Relaxed structures: PbTiO3

In PbTiO3, every Ti atom was replaced by Zr or Sn. Each began in the structure of PbTiO3, and the atoms and the lattice relaxed within its symmetry.

PbTiO3 (P4mm), relaxed in rVV10 (VASP) (doubtful):
{"group": "P4mm", "cell": {"a": 3.895, "c": 4.455}, "sites": [["O", "1b", 0.5, 0.5, 0.9875], ["O", "2c", 0, 0.5, 0.4934], ["Pb", "1a", 0, 0, 0.1279], ["Ti", "1b", 0.5, 0.5, 0.5881]]}

PbZrO3 (P4mm), unstable to distortion according to a learned potential, relaxed in rVV10 (VASP) (doubtful):
{"group": "P4mm", "cell": {"a": 4.183, "c": 4.301}, "sites": [["O", "1b", 0.5, 0.5, 0.0257], ["O", "2c", 0, 0.5, 0.4894], ["Pb", "1a", 0, 0, 0.1256], ["Zr", "1b", 0.5, 0.5, 0.5601]]}

PbSnO3 (P4mm), unstable to distortion according to a learned potential, relaxed in rVV10 (VASP) (doubtful):
{"group": "P4mm", "cell": {"a": 4.142, "c": 4.208}, "sites": [["O", "1b", 0.5, 0.5, 0.0385], ["O", "2c", 0, 0.5, 0.4927], ["Pb", "1a", 0, 0, 0.1116], ["Sn", "1b", 0.5, 0.5, 0.5547]]}

PbSnO3 (P4mm), held on the lattice of PbTiO3, relaxed in rVV10 (VASP) (doubtful):
{"group": "P4mm", "cell": {"a": 3.895, "c": 4.455}, "sites": [["O", "1b", 0.5, 0.5, 0.0368], ["O", "2c", 0, 0.5, 0.4755], ["Pb", "1a", 0, 0, 0.1118], ["Sn", "1b", 0.5, 0.5, 0.5906]]}
